Relaxed structures: GeSiC2

Biaxial strain was applied to GeSiC2 in the (001) plane. Positive strain is tensile. The atoms and the rest of the lattice relaxed, so that the only stress is the imposed one.

GeSiC2 (P-4m2), relaxed in mBEEF (VASP):
{"group": "P-4m2", "cell": {"a": 3.144, "c": 4.441}, "sites": [["C", "2g", 0, 0.5, 0.2631], ["Ge", "1b", 0.5, 0.5, 0], ["Si", "1d", 0, 0, 0.5]]}

GeSiC2 (P-4m2), +1% biaxial strain in the (001) plane, relaxed in r2SCAN (VASP):
{"group": "P-4m2", "cell": {"a": 3.188, "c": 4.427}, "sites": [["C", "2g", 0, 0.5, 0.2643], ["Ge", "1b", 0.5, 0.5, 0], ["Si", "1d", 0, 0, 0.5]]}

GeSiC2 (P-4m2), +1% biaxial strain in the (001) plane, relaxed in PBEsol (Quantum ESPRESSO):
{"group": "P-4m2", "cell": {"a": 3.187, "c": 4.42}, "sites": [["C", "2g", 0, 0.5, 0.2639], ["Ge", "1b", 0.5, 0.5, 0], ["Si", "1d", 0, 0, 0.5]]}

GeSiC2 (P-4m2), +1% biaxial strain in the (001) plane, relaxed in mBEEF (VASP):
{"group": "P-4m2", "cell": {"a": 3.175, "c": 4.416}, "sites": [["C", "2g", 0, 0.5, 0.2633], ["Ge", "1b", 0.5, 0.5, 0], ["Si", "1d", 0, 0, 0.5]]}

GeSiC2 (P-4m2), +2% biaxial strain in the (001) plane, relaxed in r2SCAN (VASP):
{"group": "P-4m2", "cell": {"a": 3.22, "c": 4.397}, "sites": [["C", "2g", 0, 0.5, 0.2646], ["Ge", "1b", 0.5, 0.5, 0], ["Si", "1d", 0, 0, 0.5]]}

GeSiC2 (P-4m2), +2% biaxial strain in the (001) plane, relaxed in PBEsol (Quantum ESPRESSO):
{"group": "P-4m2", "cell": {"a": 3.218, "c": 4.386}, "sites": [["C", "2g", 0, 0.5, 0.2642], ["Ge", "1b", 0.5, 0.5, 0], ["Si", "1d", 0, 0, 0.5]]}

GeSiC2 (P-4m2), +2% biaxial strain in the (001) plane, relaxed in mBEEF (VASP):
{"group": "P-4m2", "cell": {"a": 3.207, "c": 4.375}, "sites": [["C", "2g", 0, 0.5, 0.2637], ["Ge", "1b", 0.5, 0.5, 0], ["Si", "1d", 0, 0, 0.5]]}

GeSiC2 (P-4m2), +3% biaxial strain in the (001) plane, relaxed in r2SCAN (VASP):
{"group": "P-4m2", "cell": {"a": 3.251, "c": 4.366}, "sites": [["C", "2g", 0, 0.5, 0.265], ["Ge", "1b", 0.5, 0.5, 0], ["Si", "1d", 0, 0, 0.5]]}

GeSiC2 (P-4m2), +3% biaxial strain in the (001) plane, relaxed in PBEsol (Quantum ESPRESSO):
{"group": "P-4m2", "cell": {"a": 3.25, "c": 4.352}, "sites": [["C", "2g", 0, 0.5, 0.2646], ["Ge", "1b", 0.5, 0.5, 0], ["Si", "1d", 0, 0, 0.5]]}

GeSiC2 (P-4m2), +3% biaxial strain in the (001) plane, relaxed in mBEEF (VASP):
{"group": "P-4m2", "cell": {"a": 3.238, "c": 4.338}, "sites": [["C", "2g", 0, 0.5, 0.264], ["Ge", "1b", 0.5, 0.5, 0], ["Si", "1d", 0, 0, 0.5]]}

GeSiC2 (P-4m2), +3% biaxial strain in the (001) plane, other dimensions held, relaxed in r2SCAN (VASP):
{"group": "P-4m2", "cell": {"a": 3.251, "c": 4.457}, "sites": [["C", "2g", 0, 0.5, 0.2646], ["Ge", "1b", 0.5, 0.5, 0], ["Si", "1d", 0, 0, 0.5]]}

GeSiC2 (P-4m2), +3% biaxial strain in the (001) plane, other dimensions held, relaxed in PBEsol (Quantum ESPRESSO):
{"group": "P-4m2", "cell": {"a": 3.25, "c": 4.452}, "sites": [["C", "2g", 0, 0.5, 0.2642], ["Ge", "1b", 0.5, 0.5, 0], ["Si", "1d", 0, 0, 0.5]]}

GeSiC2 (P-4m2), +3% biaxial strain in the (001) plane, other dimensions held, relaxed in mBEEF (VASP):
{"group": "P-4m2", "cell": {"a": 3.238, "c": 4.441}, "sites": [["C", "2g", 0, 0.5, 0.2637], ["Ge", "1b", 0.5, 0.5, 0], ["Si", "1d", 0, 0, 0.5]]}
